Relaxed structures: Cu3AsS4

In Cu3AsS4, one Cu atom in 12 (site 1 of 2) was replaced by Mg, Co or Pd. All runs used one cell of 32 atoms, in which the atoms and the lattice relaxed.

Cu3AsS4 (Pmn21), relaxed in PBE (VASP):
{"group": "Pmn2_1", "cell": {"a": 7.464, "b": 6.48, "c": 6.187}, "sites": [["As", "2a", 0, 0.1698, 0.0014], ["Cu", "2a", 0, 0.8395, 0.5028], ["Cu", "4b", 0.2496, 0.6715, 0.0071], ["S", "2a", 0, 0.1724, 0.371], ["S", "2a", 0, 0.8403, 0.8751], ["S", "4b", 0.2497, 0.6619, 0.3777]]}

Mg substituting for Cu (site 1 of 2) in Cu3AsS4 (Pmn21), 1 in 12, relaxed in PBE (VASP):
32
Lattice="0 6.5164 6.2348 0 -6.513 6.2313 7.5565 0.0017 6.2331" pbc="T T T"
Cu 0.008 1.046 3.102
S 0.005 -1.112 3.891
S 1.845 2.211 3.881
Cu 1.848 -4.357 6.177
As 0.046 -1.085 6.206
Cu 3.778 -1.053 6.211
Cu 1.887 2.108 6.173
S 0.001 -5.466 7.021
S 1.909 -2.192 6.994
S 5.647 -2.192 6.994
S 3.778 1.122 6.988
S 1.779 4.249 7.055
Cu 1.851 -2.148 9.299
Cu 5.706 -2.148 9.299
As 3.778 1.169 9.319
As 3.778 -5.391 9.397
Cu 1.9 4.359 9.361
Cu 5.657 4.359 9.361
S 3.778 -1.051 9.999
S 5.712 -4.302 10.112
S 1.828 2.196 10.123
S 5.728 2.196 10.123
S 3.778 5.436 10.126
Cu 5.669 -4.405 12.404
Cu 5.709 2.159 12.412
As 7.51 5.431 12.441
Mg 3.778 -1.049 12.468
S 5.778 -2.264 13.286
S 7.556 1.05 13.256
S 3.778 1.262 13.289
Cu 7.548 1.049 15.568
S 7.551 -1.109 16.357

Co substituting for Cu (site 1 of 2) in Cu3AsS4 (Pmn21), 1 in 12, spin-polarized, relaxed in PBE (VASP):
32
Lattice="0 6.4513 6.1786 0 -6.4778 6.2064 7.4918 -0.0133 6.1925" pbc="T T T"
Cu 0.005 1.053 3.052
S 0.008 -1.103 3.868
S 1.872 2.171 3.877
Cu 1.892 -4.377 6.144
As 0.018 -1.121 6.182
Cu 3.746 -1.068 6.217
Cu 1.88 2.129 6.174
S 0.009 1.049 6.942
S 2 4.286 6.947
S 1.92 -2.226 6.975
S 5.572 -2.226 6.975
S 3.746 1.089 7.002
Cu 1.892 4.355 9.228
Cu 5.599 4.355 9.228
As 3.746 -5.387 9.283
Cu 1.878 -2.151 9.264
Cu 5.614 -2.151 9.264
As 3.746 1.087 9.287
S 1.866 2.186 10.02
S 5.626 2.186 10.02
S 5.62 -4.307 10.083
S 3.746 -1.09 10.145
S 3.746 5.429 10.095
Cu 5.6 2.074 12.323
Cu 5.612 -4.349 12.381
Co 3.746 -1.114 12.37
As 7.473 5.33 12.361
S 3.746 0.979 13.044
S 7.483 -5.429 13.148
S 5.492 -2.191 13.154
Cu 7.487 1.026 15.437
S 7.483 -1.129 16.253

Pd substituting for Cu (site 1 of 2) in Cu3AsS4 (Pmn21), 1 in 12, relaxed in PBE (VASP):
32
Lattice="0 6.4547 6.2239 0 -6.4569 6.2261 7.5201 -0.0011 6.225" pbc="T T T"
S 1.842 2.196 3.904
Cu 1.918 -4.355 6.203
As 0.022 -1.122 6.227
Cu 3.76 -1.003 6.17
Cu 1.846 2.133 6.198
S 0.014 -5.419 7.004
S 1.932 -2.185 6.972
S 5.588 -2.185 6.972
S 3.76 1.154 6.982
S 1.834 4.258 7.044
As 3.76 -5.298 9.338
Cu 1.864 -2.126 9.271
Cu 5.656 -2.126 9.271
Cu 0.012 1.061 9.309
As 3.76 1.091 9.284
Cu 7.508 1.061 9.309
Cu 1.858 4.341 9.333
Cu 5.662 4.341 9.333
S 3.76 -1.061 10.025
S 5.678 -4.261 10.131
S 0.011 -1.093 10.144
S 7.509 -1.093 10.144
S 1.894 2.175 10.108
S 5.626 2.175 10.108
S 3.76 5.449 10.089
Cu 5.674 -4.324 12.424
Pd 3.76 -1.164 12.371
Cu 5.602 2.1 12.427
As 7.498 5.332 12.451
S 7.506 1.036 13.228
S 5.686 -2.199 13.27
S 3.76 1.059 13.262
